Computed properties of LaMoN2 (P4/mmm)

The starting structure is a calculated one from the Alexandria database (agm005722708).

How was it computed?
Structure relaxed by r2SCAN in our DFT code. Relaxed separately: PBEsol (our DFT code), the machine-learned potential PET-OMat-S and the hybrid HSE06 (our DFT code).

Computing times, on virtual CPUs of a shared AMD EPYC server
Method | k-points | One run
r2SCAN (our DFT code) | 9×9×10 | 18 s on 1 CPU
r2SCAN (VASP) | 9×9×10 | not given
PBEsol (our DFT code) | 9×9×10 | 14 s on 1 CPU
mBEEF (VASP) | 9×9×10 | not given
r2SCAN+rVV10 (our DFT code) | 9×9×10 | 15 s on 1 CPU
HSE06 (our DFT code) | 9×9×10 | 34 s on 4 CPUs
PET-OMat-S | n/a | under 1 s on 1 CPU
PBEsol+DMFT (w2dynamics) | 10×8×8 | not given
One run is the wall time to compute the 4-atom cell from scratch, at fixed geometry with those k-points, plus any analysis of its bands, orbitals and charges, which differs between methods. DMFT's k-points and times are for primitive cells, which can have fewer atoms, and one run covers its bands and all the iterations of its loop.

HSE06 tends to make a metal's bands too wide and its moments too large, so a GGA is often nearer to measurement. The density of states is a broadened average over interpolated bands, and can be 20% or more from the value at the Fermi level itself. The k-mesh alone can make changes of about 3% in the density of states, so its trend here is hardly resolved.

Where are the atoms?
data_LaMoN2
_symmetry_space_group_name_H-M 'P4/mmm'
_symmetry_Int_Tables_number 123
_cell_length_a 4.04
_cell_length_b 4.04
_cell_length_c 3.526
_cell_angle_alpha 90
_cell_angle_beta 90
_cell_angle_gamma 90
loop_
_atom_site_label
_atom_site_fract_x
_atom_site_fract_y
_atom_site_fract_z
N1 0 0.5 0.5
Mo1 0.5 0.5 0.5
La1 0 0 0

What does the calculation predict?
Property | Method and value
Formation energy (eV/atom) | r2SCAN gives −1.168, PBEsol gives −1.140, PET-OMat-S gives −1.084, HSE06 gives −1.004
Bulk modulus (GPa) | PBEsol gives 197, PET-OMat-S gives 177, HSE06 gives 199
Density of states within 0.4 eV of E_F (states/eV per atom) | r2SCAN gives 0.33, PBEsol gives 0.34, HSE06 gives 0.26
Shear modulus (GPa) | PBEsol gives 122, PET-OMat-S gives 114, HSE06 gives 125

What is known of its stability?
At 0 K, PBEsol finds no imaginary vibration at the zone centre.